Relaxed structures: In5P2Sb3

Films of In5P2Sb3 with (100) faces were cut to different thicknesses. Each has the bulk's composition, and bare surfaces. Indices refer to the conventional cell of the ordered crystal (Imm2). On the cubic axes of the simpler crystal in which P and Sb aren't told apart, (100) is of the type {110}. The in-plane lattice was held at the bulk's, and all atoms relaxed.

The (100) surface of In5P2Sb3 (Imm2), 4.4 Å film, relaxed in r2SCAN (VASP):
20
Lattice="6.2804 0 0 0 22.2299 0 0 0 15.2166" pbc="T T F"
Sb 1.823 11.115 5.787
Sb 1.803 6.505 5.987
Sb 1.803 15.725 5.987
P 1.801 2.11 6.681
P 1.801 20.119 6.681
In 2.987 8.853 7
In 2.987 13.376 7
In 2.859 4.292 7.406
In 2.859 17.938 7.406
In 2.827 0 7.642
In 5.967 11.115 7.575
In 5.999 6.823 7.811
In 5.999 15.407 7.811
In 6.127 2.261 8.217
In 6.127 19.968 8.217
P 4.942 9.004 8.536
P 4.942 13.225 8.536
Sb 4.943 4.61 9.229
Sb 4.943 17.62 9.229
Sb 4.963 0 9.429

The (100) surface of In5P2Sb3 (Imm2), 4.4 Å film, relaxed in PBEsol (Quantum ESPRESSO):
20
Lattice="6.2374 0 0 0 22.0939 0 0 0 15.2166" pbc="T T F"
Sb 1.811 11.047 5.834
Sb 1.796 6.476 6.002
Sb 1.796 15.618 6.002
P 1.79 2.101 6.621
P 1.79 19.993 6.621
In 2.968 8.799 7.048
In 2.968 13.295 7.048
In 2.835 4.26 7.402
In 2.835 17.834 7.402
In 2.801 0 7.603
In 5.919 11.047 7.614
In 5.954 6.787 7.815
In 5.954 15.307 7.815
In 6.086 2.248 8.168
In 6.086 19.846 8.168
P 4.909 8.946 8.596
P 4.909 13.148 8.596
Sb 4.915 4.571 9.214
Sb 4.915 17.523 9.214
Sb 4.93 0 9.382

The (100) surface of In5P2Sb3 (Imm2), 6.6 Å film, relaxed in r2SCAN (VASP):
30
Lattice="6.2804 0 0 0 22.2299 0 0 0 17.4331" pbc="T T F"
Sb 1.519 6.647 6.13
Sb 1.519 15.583 6.13
Sb 1.562 11.115 6.184
P 1.546 2.129 6.38
P 1.546 20.101 6.38
In 2.806 0 6.875
In 2.821 4.252 6.859
In 2.821 17.978 6.859
In 3.056 8.856 6.953
In 3.056 13.374 6.953
Sb 4.946 0 8.717
In 0.422 2.218 8.717
Sb 4.947 4.456 8.717
In 0.226 6.855 8.717
P 4.929 8.945 8.717
In 0.157 11.115 8.717
P 4.929 13.285 8.717
In 0.226 15.375 8.717
Sb 4.947 17.774 8.717
In 0.422 20.011 8.717
In 3.056 8.856 10.48
In 3.056 13.374 10.48
In 2.806 0 10.558
In 2.821 4.252 10.574
In 2.821 17.978 10.574
P 1.546 2.129 11.053
P 1.546 20.101 11.053
Sb 1.562 11.115 11.249
Sb 1.519 6.647 11.303
Sb 1.519 15.583 11.303

The (100) surface of In5P2Sb3 (Imm2), 6.6 Å film, relaxed in PBEsol (Quantum ESPRESSO):
30
Lattice="6.2374 0 0 0 22.0939 0 0 0 17.4331" pbc="T T F"
Sb 1.496 6.601 6.142
Sb 1.496 15.493 6.142
Sb 1.528 11.047 6.194
P 1.533 2.115 6.375
P 1.533 19.979 6.375
In 2.797 0 6.897
In 2.804 4.227 6.886
In 2.804 17.867 6.886
In 3.014 8.802 6.976
In 3.014 13.292 6.976
Sb 4.937 0 8.717
In 0.455 2.208 8.717
Sb 4.936 4.433 8.717
In 0.238 6.831 8.717
P 4.891 8.896 8.717
In 0.155 11.047 8.717
P 4.891 13.198 8.717
In 0.238 15.263 8.717
Sb 4.936 17.661 8.717
In 0.455 19.886 8.717
In 2.797 0 10.536
In 2.804 4.227 10.547
In 3.014 8.802 10.457
In 3.014 13.292 10.457
In 2.804 17.867 10.547
P 1.533 2.115 11.059
P 1.533 19.979 11.059
Sb 1.528 11.047 11.239
Sb 1.496 6.601 11.292
Sb 1.496 15.493 11.292

The (100) surface of In5P2Sb3 (Imm2), 8.9 Å film, relaxed in r2SCAN (VASP):
40
Lattice="6.2804 0 0 0 22.2299 0 0 0 19.6497" pbc="T T F"
Sb 1.548 6.605 6.032
Sb 1.6 11.115 6.025
Sb 1.548 15.625 6.032
P 1.52 2.1 6.485
P 1.52 20.13 6.485
In 2.754 4.235 7
In 2.955 8.844 7.015
In 2.955 13.386 7.015
In 2.754 17.995 7
In 2.775 0 7.106
In 0.019 11.115 8.398
In 0.081 6.838 8.47
In 0.081 15.392 8.47
In 0.327 2.223 8.746
P 4.872 8.95 8.687
P 4.872 13.28 8.687
In 0.327 20.007 8.746
Sb 4.861 4.45 8.824
Sb 4.861 17.78 8.824
Sb 4.871 0 8.939
Sb 1.73 11.115 10.711
Sb 1.721 6.665 10.826
Sb 1.721 15.565 10.826
In 3.467 8.892 10.904
In 3.467 13.338 10.904
P 1.732 2.165 10.963
P 1.732 20.065 10.963
In 3.221 4.277 11.179
In 3.221 17.953 11.179
In 3.159 0 11.251
In 5.915 11.115 12.544
In 6.095 2.271 12.635
In 5.895 6.88 12.649
In 5.895 15.35 12.649
In 6.095 19.959 12.635
P 4.66 9.015 13.164
P 4.66 13.215 13.164
Sb 4.74 0 13.625
Sb 4.689 4.51 13.618
Sb 4.689 17.72 13.618

The (100) surface of In5P2Sb3 (Imm2), 8.9 Å film, relaxed in PBEsol (Quantum ESPRESSO):
40
Lattice="6.2374 0 0 0 22.0939 0 0 0 19.6497" pbc="T T F"
Sb 1.539 6.555 6.042
Sb 1.588 11.047 6.028
Sb 1.539 15.538 6.042
P 1.5 2.082 6.493
P 1.5 20.012 6.493
In 2.732 4.204 7.039
In 2.92 8.787 7.04
In 2.92 13.307 7.04
In 2.732 17.89 7.039
In 2.756 0 7.148
In 0.018 11.047 8.387
In 0.086 6.802 8.467
In 0.086 15.292 8.467
P 4.842 8.897 8.69
P 4.842 13.197 8.69
In 0.334 2.212 8.757
Sb 4.835 4.427 8.845
Sb 4.835 17.667 8.845
In 0.334 19.882 8.757
Sb 4.843 0 8.97
Sb 1.724 11.047 10.68
Sb 1.716 6.62 10.805
Sb 1.716 15.474 10.805
In 3.453 8.835 10.893
In 3.453 13.259 10.893
P 1.723 2.15 10.96
P 1.723 19.944 10.96
In 3.204 4.245 11.183
In 3.204 17.849 11.183
In 3.136 0 11.263
In 5.874 11.047 12.501
In 6.039 2.26 12.61
In 5.851 6.843 12.61
In 5.851 15.251 12.61
In 6.039 19.834 12.61
P 4.619 8.965 13.157
P 4.619 13.129 13.157
Sb 4.707 0 13.622
Sb 4.658 4.491 13.608
Sb 4.658 17.602 13.608
